Relaxed structures: Ag3Cu3In2

The amount of Cd in Ag3Cu3In2 was varied, by putting it in place of one In atom (site 2 of 2) in cells of 32 and 16 atoms. In each cell the atoms and the lattice relaxed.

Ag3Cu3In2 (Pmm2), relaxed in PBEsol (Quantum ESPRESSO):
{"group": "Pmm2", "cell": {"a": 3.72, "b": 4.115, "c": 8.206}, "sites": [["Ag", "1a", 0, 0, 0.3621], ["Ag", "1a", 0, 0, 0.8803], ["Ag", "1d", 0.5, 0.5, 0.3865], ["Cu", "1b", 0, 0.5, 0.6439], ["Cu", "1c", 0.5, 0, 0.1174], ["Cu", "1d", 0.5, 0.5, 0.8659], ["In", "1b", 0, 0.5, 0.1145], ["In", "1c", 0.5, 0, 0.6293]]}

Ag3Cu3In2 (Pmm2), relaxed in r2SCAN (VASP):
{"group": "Pmm2", "cell": {"a": 3.735, "b": 4.169, "c": 8.315}, "sites": [["Ag", "1a", 0, 0, 0.3597], ["Ag", "1a", 0, 0, 0.8809], ["Ag", "1d", 0.5, 0.5, 0.3887], ["Cu", "1b", 0, 0.5, 0.6465], ["Cu", "1c", 0.5, 0, 0.1159], ["Cu", "1d", 0.5, 0.5, 0.8648], ["In", "1b", 0, 0.5, 0.1137], ["In", "1c", 0.5, 0, 0.6297]]}

Cd substituting for In (site 2 of 2) in Ag3Cu3In2 (Pmm2), 12.5% Cd, relaxed in PBEsol (Quantum ESPRESSO):
{"group": "Fmm2", "cell": {"a": 8.635, "b": 13.37, "c": 17.383}, "sites": [["Ag", "8b", 0.25, 0.25, 0.1895], ["Ag", "8b", 0.25, 0.25, 0.4242], ["Ag", "8c", 0, 0.1236, 0.9505], ["Ag", "8c", 0, 0.1255, 0.4507], ["Ag", "8d", 0.2487, 0, 0.6902], ["Ag", "8d", 0.2496, 0, 0.4232], ["Cd", "4a", 0, 0, 0.8082], ["Cu", "4a", 0, 0, 0.0775], ["Cu", "4a", 0, 0, 0.576], ["Cu", "8c", 0, 0.1248, 0.683], ["Cu", "8c", 0, 0.1256, 0.1849], ["Cu", "8c", 0, 0.2492, 0.0761], ["Cu", "16e", 0.2472, 0.1254, 0.3061], ["In", "4a", 0, 0, 0.3085], ["In", "8c", 0, 0.2466, 0.8087], ["In", "16e", 0.2499, 0.1248, 0.5608]]}

Cd substituting for In (site 2 of 2) in Ag3Cu3In2 (Pmm2), 25% Cd, relaxed in PBEsol (Quantum ESPRESSO):
16
Lattice="-3.8879 4.0359 0 -3.8879 -4.0359 0 3.8879 0 7.9543" pbc="T T T"
Cd -3.888 -2.018 0.927
Cu -5.832 0 0.918
Cu -1.944 0 0.918
In -3.888 2.018 0.922
Ag -3.888 -0.002 2.938
Ag 0 0.002 2.938
Ag -1.945 -2.018 3.013
Ag -1.943 2.018 3.013
In -1.944 0 5.025
In 1.944 0 5.025
Cu 0 -2.018 5.104
Cu 0 2.018 5.071
Cu -1.941 -2.018 6.927
Cu -1.947 2.018 6.927
Ag -3.888 0.003 6.984
Ag 0 -0.003 6.984

Cd substituting for In (site 2 of 2) in Ag3Cu3In2 (Pmm2), 25% Cd, relaxed in r2SCAN (VASP):
16
Lattice="-3.8813 4.1096 0 -3.8813 -4.1096 0 3.8813 0 8.0817" pbc="T T T"
Cd -3.881 -2.055 0.931
Cu -5.822 0 0.928
Cu -1.941 0 0.928
In -3.881 2.055 0.931
Ag -3.881 -0.005 2.959
Ag 0 0.005 2.959
Ag -1.941 -2.055 3.082
Ag -1.941 2.055 3.082
In -1.941 0 5.104
In 1.941 0 5.104
Cu 0 -2.055 5.234
Cu 0 2.055 5.156
Cu -1.946 -2.055 7.02
Cu -1.936 2.055 7.02
Ag -3.881 0.002 7.108
Ag 0 -0.002 7.108
